Crystal record: Cs2CaMgI2Br4 (I4/mmm)

This crystal was modelled from Cs2CaMgBr6 (Fm-3m) by replacing 33.3% of the Br by I in an ordered pattern.

Method
We optimised the atoms and lattice with plane-wave r2SCAN in our DFT code, keeping the symmetry. For comparison we relaxed it with PBEsol (our DFT code) and the machine-learned potential PET-OMAD-S.

Computing times, on virtual CPUs of a shared Intel Xeon server
Method | k-points | One run
r2SCAN (our DFT code) | 4×4×4 | 2.6 min on 1 CPU
PBEsol (our DFT code) | 4×4×4 | 87 s on 1 CPU
HSE06 (Quantum ESPRESSO) | 2×2×2 | not given
HSE03 (our DFT code) | 2×2×2 | 2.9 min on 1 CPU
PET-OMAD-S | n/a | 1 s on 1 CPU
One run is the wall time to compute the 10-atom cell from scratch, at fixed geometry with those k-points, plus any analysis of its bands, orbitals and charges, which differs between methods.

Spin-orbit coupling is left out of the properties listed below, though the crystal holds I. The formation energy's elemental references include the Br2 molecule and the I2 molecule.

Structure
The crystal is tetragonal (I4/mmm). Its primitive cell in fractional coordinates:
a, b, c = 7.853, 8.201, 8.201 Å; α, β, γ = 57.21°, 61.39°, 61.39°
Mg 0.5 0.5 0.5
Ca 0 0 0
I 0.7437 0.2563 0.2563
I 0.2563 0.7437 0.7437
Br 0.259 0.741 0.259
Br 0.741 0.259 0.741
Br 0.259 0.259 0.741
Br 0.741 0.741 0.259
Cs 0.25 0.25 0.25
Cs 0.75 0.75 0.75

Ca has 4 Br at 2.88 and 2 I at 3.09 Å; Mg has 4 Br at 2.68 and 2 I at 2.94 Å.

Stability
At 0 K, r2SCAN finds a vibration that is very soft or unstable.

Properties
Property | r2SCAN | PBEsol | PET-OMAD-S
Band gap (eV) | 4.27 | 3.53 | n/a
Formation energy (eV/atom) | −2.036 | −1.831 | −1.804
Volume per atom (Å³) | 37.22 | 35.86 | 35.76
Harmonic-mean electron mass (m_e) | 0.327 | 0.297 | n/a
Harmonic-mean hole mass (m_e) | 1.06 | 0.96 | n/a
Mean electronic permittivity | 3.16 | 3.50 | n/a

In r2SCAN the gap is direct; the valence edge is mainly I p and Br p.